Relaxed structures: BaAuCu

In BaAuCu, every Au atom was replaced by Zn, Ag or Cd. Each began in the structure of BaAuCu, and the atoms and the lattice relaxed within its symmetry.

BaAuCu (P-6m2), relaxed in PBEsol (our DFT code):
{"group": "P-6m2", "cell": {"a": 4.514, "c": 4.304}, "sites": [["Au", "1d", "1/3", "2/3", 0.5], ["Ba", "1e", "2/3", "1/3", 0], ["Cu", "1b", 0, 0, 0.5]]}

BaAuCu (P-6m2), relaxed in vdW-DF2 (VASP):
{"group": "P-6m2", "cell": {"a": 4.807, "c": 4.441}, "sites": [["Au", "1d", "1/3", "2/3", 0.5], ["Ba", "1e", "2/3", "1/3", 0], ["Cu", "1b", 0, 0, 0.5]]}

BaAuCu (P-6m2), relaxed in LDA (Quantum ESPRESSO):
{"group": "P-6m2", "cell": {"a": 4.454, "c": 4.271}, "sites": [["Au", "1d", "1/3", "2/3", 0.5], ["Ba", "1e", "2/3", "1/3", 0], ["Cu", "1b", 0, 0, 0.5]]}

BaAuCu (P-6m2), relaxed in r2SCAN+D3(BJ)-ATM (our DFT code):
{"group": "P-6m2", "cell": {"a": 4.545, "c": 4.363}, "sites": [["Au", "1d", "1/3", "2/3", 0.5], ["Ba", "1e", "2/3", "1/3", 0], ["Cu", "1b", 0, 0, 0.5]]}

BaAuCu (P-6m2), relaxed in BLYP (SIESTA):
{"group": "P-6m2", "cell": {"a": 4.668, "c": 4.486}, "sites": [["Au", "1d", "1/3", "2/3", 0.5], ["Ba", "1e", "2/3", "1/3", 0], ["Cu", "1b", 0, 0, 0.5]]}

BaZnCu (P-6m2), relaxed in r2SCAN (our DFT code):
{"group": "P-6m2", "cell": {"a": 4.459, "c": 4.591}, "sites": [["Ba", "1e", "2/3", "1/3", 0], ["Cu", "1b", 0, 0, 0.5], ["Zn", "1d", "1/3", "2/3", 0.5]]}

BaZnCu (P-6m2), relaxed in PBEsol (our DFT code):
{"group": "P-6m2", "cell": {"a": 4.409, "c": 4.463}, "sites": [["Ba", "1e", "2/3", "1/3", 0], ["Cu", "1b", 0, 0, 0.5], ["Zn", "1d", "1/3", "2/3", 0.5]]}

BaZnCu (P-6m2), relaxed in vdW-DF2 (VASP):
{"group": "P-6m2", "cell": {"a": 4.688, "c": 4.669}, "sites": [["Ba", "1e", "2/3", "1/3", 0], ["Cu", "1b", 0, 0, 0.5], ["Zn", "1d", "1/3", "2/3", 0.5]]}

BaZnCu (P-6m2), relaxed in LDA (Quantum ESPRESSO):
{"group": "P-6m2", "cell": {"a": 4.338, "c": 4.41}, "sites": [["Ba", "1e", "2/3", "1/3", 0], ["Cu", "1b", 0, 0, 0.5], ["Zn", "1d", "1/3", "2/3", 0.5]]}

BaZnCu (P-6m2), relaxed in r2SCAN+D3(BJ)-ATM (our DFT code):
{"group": "P-6m2", "cell": {"a": 4.437, "c": 4.545}, "sites": [["Ba", "1e", "2/3", "1/3", 0], ["Cu", "1b", 0, 0, 0.5], ["Zn", "1d", "1/3", "2/3", 0.5]]}

BaZnCu (P-6m2), relaxed in HSE06 (our DFT code):
{"group": "P-6m2", "cell": {"a": 4.578, "c": 4.567}, "sites": [["Ba", "1e", "2/3", "1/3", 0], ["Cu", "1b", 0, 0, 0.5], ["Zn", "1d", "1/3", "2/3", 0.5]]}

BaZnCu (P-6m2), relaxed in BLYP (SIESTA):
{"group": "P-6m2", "cell": {"a": 4.518, "c": 4.605}, "sites": [["Ba", "1e", "2/3", "1/3", 0], ["Cu", "1b", 0, 0, 0.5], ["Zn", "1d", "1/3", "2/3", 0.5]]}

BaAgCu (P-6m2), relaxed in r2SCAN (our DFT code):
{"group": "P-6m2", "cell": {"a": 4.622, "c": 4.414}, "sites": [["Ag", "1d", "1/3", "2/3", 0.5], ["Ba", "1e", "2/3", "1/3", 0], ["Cu", "1b", 0, 0, 0.5]]}

BaAgCu (P-6m2), relaxed in PBEsol (our DFT code):
{"group": "P-6m2", "cell": {"a": 4.562, "c": 4.316}, "sites": [["Ag", "1d", "1/3", "2/3", 0.5], ["Ba", "1e", "2/3", "1/3", 0], ["Cu", "1b", 0, 0, 0.5]]}

BaAgCu (P-6m2), relaxed in vdW-DF2 (VASP):
{"group": "P-6m2", "cell": {"a": 4.851, "c": 4.468}, "sites": [["Ag", "1d", "1/3", "2/3", 0.5], ["Ba", "1e", "2/3", "1/3", 0], ["Cu", "1b", 0, 0, 0.5]]}

BaAgCu (P-6m2), relaxed in LDA (Quantum ESPRESSO):
{"group": "P-6m2", "cell": {"a": 4.483, "c": 4.264}, "sites": [["Ag", "1d", "1/3", "2/3", 0.5], ["Ba", "1e", "2/3", "1/3", 0], ["Cu", "1b", 0, 0, 0.5]]}

BaAgCu (P-6m2), relaxed in r2SCAN+D3(BJ)-ATM (our DFT code):
{"group": "P-6m2", "cell": {"a": 4.596, "c": 4.383}, "sites": [["Ag", "1d", "1/3", "2/3", 0.5], ["Ba", "1e", "2/3", "1/3", 0], ["Cu", "1b", 0, 0, 0.5]]}

BaAgCu (P-6m2), relaxed in HSE06 (our DFT code):
{"group": "P-6m2", "cell": {"a": 4.684, "c": 4.487}, "sites": [["Ag", "1d", "1/3", "2/3", 0.5], ["Ba", "1e", "2/3", "1/3", 0], ["Cu", "1b", 0, 0, 0.5]]}

BaAgCu (P-6m2), relaxed in BLYP (SIESTA):
{"group": "P-6m2", "cell": {"a": 4.704, "c": 4.52}, "sites": [["Ag", "1d", "1/3", "2/3", 0.5], ["Ba", "1e", "2/3", "1/3", 0], ["Cu", "1b", 0, 0, 0.5]]}

BaCdCu (P-6m2), relaxed in PBEsol (our DFT code):
{"group": "P-6m2", "cell": {"a": 4.641, "c": 4.49}, "sites": [["Ba", "1e", "2/3", "1/3", 0], ["Cd", "1d", "1/3", "2/3", 0.5], ["Cu", "1b", 0, 0, 0.5]]}

BaCdCu (P-6m2), relaxed in vdW-DF2 (VASP):
{"group": "P-6m2", "cell": {"a": 4.924, "c": 4.686}, "sites": [["Ba", "1e", "2/3", "1/3", 0], ["Cd", "1d", "1/3", "2/3", 0.5], ["Cu", "1b", 0, 0, 0.5]]}

BaCdCu (P-6m2), relaxed in LDA (Quantum ESPRESSO):
{"group": "P-6m2", "cell": {"a": 4.563, "c": 4.395}, "sites": [["Ba", "1e", "2/3", "1/3", 0], ["Cd", "1d", "1/3", "2/3", 0.5], ["Cu", "1b", 0, 0, 0.5]]}

BaCdCu (P-6m2), relaxed in r2SCAN+D3(BJ)-ATM (our DFT code):
{"group": "P-6m2", "cell": {"a": 4.677, "c": 4.563}, "sites": [["Ba", "1e", "2/3", "1/3", 0], ["Cd", "1d", "1/3", "2/3", 0.5], ["Cu", "1b", 0, 0, 0.5]]}

BaCdCu (P-6m2), relaxed in HSE06 (our DFT code):
{"group": "P-6m2", "cell": {"a": 4.793, "c": 4.619}, "sites": [["Ba", "1e", "2/3", "1/3", 0], ["Cd", "1d", "1/3", "2/3", 0.5], ["Cu", "1b", 0, 0, 0.5]]}

BaCdCu (P-6m2), relaxed in BLYP (SIESTA):
{"group": "P-6m2", "cell": {"a": 4.748, "c": 4.66}, "sites": [["Ba", "1e", "2/3", "1/3", 0], ["Cd", "1d", "1/3", "2/3", 0.5], ["Cu", "1b", 0, 0, 0.5]]}

BaZnCu (P-6m2), held on the lattice of BaAuCu, relaxed in r2SCAN (our DFT code):
{"group": "P-6m2", "cell": {"a": 4.566, "c": 4.393}, "sites": [["Ba", "1e", "2/3", "1/3", 0], ["Cu", "1b", 0, 0, 0.5], ["Zn", "1d", "1/3", "2/3", 0.5]]}

BaZnCu (P-6m2), held on the lattice of BaAuCu, relaxed in PBEsol (our DFT code):
{"group": "P-6m2", "cell": {"a": 4.515, "c": 4.304}, "sites": [["Ba", "1e", "2/3", "1/3", 0], ["Cu", "1b", 0, 0, 0.5], ["Zn", "1d", "1/3", "2/3", 0.5]]}

BaZnCu (P-6m2), held on the lattice of BaAuCu, relaxed in vdW-DF2 (VASP):
{"group": "P-6m2", "cell": {"a": 4.807, "c": 4.441}, "sites": [["Ba", "1e", "2/3", "1/3", 0], ["Cu", "1b", 0, 0, 0.5], ["Zn", "1d", "1/3", "2/3", 0.5]]}

BaZnCu (P-6m2), held on the lattice of BaAuCu, relaxed in LDA (Quantum ESPRESSO):
{"group": "P-6m2", "cell": {"a": 4.453, "c": 4.271}, "sites": [["Ba", "1e", "2/3", "1/3", 0], ["Cu", "1b", 0, 0, 0.5], ["Zn", "1d", "1/3", "2/3", 0.5]]}

BaZnCu (P-6m2), held on the lattice of BaAuCu, relaxed in r2SCAN+D3(BJ)-ATM (our DFT code):
{"group": "P-6m2", "cell": {"a": 4.545, "c": 4.363}, "sites": [["Ba", "1e", "2/3", "1/3", 0], ["Cu", "1b", 0, 0, 0.5], ["Zn", "1d", "1/3", "2/3", 0.5]]}

BaZnCu (P-6m2), held on the lattice of BaAuCu, relaxed in HSE06 (our DFT code):
{"group": "P-6m2", "cell": {"a": 4.62, "c": 4.417}, "sites": [["Ba", "1e", "2/3", "1/3", 0], ["Cu", "1b", 0, 0, 0.5], ["Zn", "1d", "1/3", "2/3", 0.5]]}

BaZnCu (P-6m2), held on the lattice of BaAuCu, relaxed in BLYP (SIESTA):
{"group": "P-6m2", "cell": {"a": 4.669, "c": 4.486}, "sites": [["Ba", "1e", "2/3", "1/3", 0], ["Cu", "1b", 0, 0, 0.5], ["Zn", "1d", "1/3", "2/3", 0.5]]}
